VSbO5 (C2/c)

The starting structure is a calculated one, made by putting other elements into a structure from the Materials Project or the Crystallography Open Database and relaxing it with the learned potential PET-OMat.

How was it computed?
We optimised the atoms and lattice with plane-wave HSE06 in our DFT code, keeping the symmetry. For comparison we relaxed it with r2SCAN (our DFT code) and LDA+U (VASP; U = 3.1 eV on V d).

Computing times, on virtual CPUs of a shared AMD EPYC server
Method | k-points | One run
HSE06 (our DFT code) | 5×5×4 | 38 s on 4 CPUs
r2SCAN (our DFT code) | 5×5×4 | 62 s on 1 CPU
LDA+U (VASP) | 5×5×4 | not given
rSCAN (VASP) | 5×5×4 | not given
LMBJ (VASP) | 5×5×4 | not given
HISS (our DFT code) | 3×3×2 | 51 s on 1 CPU
One run is the wall time to compute the 14-atom cell from scratch, at fixed geometry with those k-points, plus any analysis of its bands, orbitals and charges, which differs between methods. Semilocal runs correct the energies, forces and stresses of HISS (our DFT code) for a coarse k-mesh, and a single run's time leaves them out.

Spin-orbit coupling is left out of the properties listed below, though the crystal holds Sb.

Where are the atoms?
data_VSbO5
_symmetry_space_group_name_H-M 'C2/c'
_symmetry_Int_Tables_number 15
_cell_length_a 7.204
_cell_length_b 8.548
_cell_length_c 7.229
_cell_angle_alpha 90
_cell_angle_beta 114.73
_cell_angle_gamma 90
loop_
_atom_site_label
_atom_site_fract_x
_atom_site_fract_y
_atom_site_fract_z
O1 0 0.0742 0.25
O2 0.0618 0.2196 0.6013
O3 0.2969 0.0455 0.1052
V1 0 0.6585 0.25
Sb1 0 0 0

What does the calculation predict?
Property | HSE06 | r2SCAN | LDA+U
Band gap (eV) | 3.61 | 2.37 | 2.00
Formation energy (eV/atom) | −1.857 | −1.981 | n/a
Volume per atom (Å³) | 14.44 | 14.40 | 14.17
Harmonic-mean electron mass (m_e) | n/a | 1.326 | n/a
Harmonic-mean hole mass (m_e) | n/a | 3.51 | n/a
Highest TO phonon at Γ (cm⁻¹) | 989 | 961 | n/a

In HSE06 the gap is direct. LMBJ in the program VASP disagrees on the harmonic-mean hole mass, giving 5.02 m_e. The hybrid HISS in our DFT code disagrees on the band gap, giving 4.57 eV.

What is known of its stability?
At 0 K, HSE06 finds no imaginary vibration at the zone centre, though PBEsol in our DFT code finds it unstable against strain.